Relaxed structures: InGaPAs

Biaxial strain was applied to InGaPAs in the (001) plane. Positive strain is tensile. Indices refer to the conventional cell of the ordered crystal (Pmn21). The atoms and the rest of the lattice relaxed, so that the only stress is the imposed one.

InGaPAs (Pmn21), -2% biaxial strain in the (001) plane, relaxed in PBE (VASP):
{"group": "Pmn2_1", "cell": {"a": 4.057, "b": 8.103, "c": 5.957}, "sites": [["As", "2a", 0, 0.3842, 0.7314], ["Ga", "2a", 0, 0.6241, 0.9897], ["In", "2a", 0, 0.1284, 0.0097], ["P", "2a", 0, 0.8669, 0.7693]]}

InGaPAs (Pmn21), -1% biaxial strain in the (001) plane, relaxed in PBE (VASP):
{"group": "Pmn2_1", "cell": {"a": 4.098, "b": 8.186, "c": 5.902}, "sites": [["As", "2a", 0, 0.3842, 0.7315], ["Ga", "2a", 0, 0.6242, 0.9896], ["In", "2a", 0, 0.1281, 0.0097], ["P", "2a", 0, 0.8668, 0.7692]]}

InGaPAs (Pmn21), +1% biaxial strain in the (001) plane, relaxed in PBE (VASP):
{"group": "Pmn2_1", "cell": {"a": 4.181, "b": 8.352, "c": 5.792}, "sites": [["As", "2a", 0, 0.3841, 0.7316], ["Ga", "2a", 0, 0.6244, 0.9894], ["In", "2a", 0, 0.1277, 0.0099], ["P", "2a", 0, 0.8666, 0.7691]]}

InGaPAs (Pmn21), +2% biaxial strain in the (001) plane, relaxed in PBE (VASP):
{"group": "Pmn2_1", "cell": {"a": 4.222, "b": 8.434, "c": 5.736}, "sites": [["As", "2a", 0, 0.3841, 0.7316], ["Ga", "2a", 0, 0.6246, 0.9893], ["In", "2a", 0, 0.1275, 0.01], ["P", "2a", 0, 0.8666, 0.7691]]}

InGaPAs (Pmn21), +2% biaxial strain in the (001) plane, other dimensions held, relaxed in PBE (VASP):
{"group": "Pmn2_1", "cell": {"a": 4.222, "b": 8.434, "c": 5.847}, "sites": [["As", "2a", 0, 0.3839, 0.7318], ["Ga", "2a", 0, 0.6246, 0.9891], ["In", "2a", 0, 0.1274, 0.0102], ["P", "2a", 0, 0.8667, 0.7689]]}
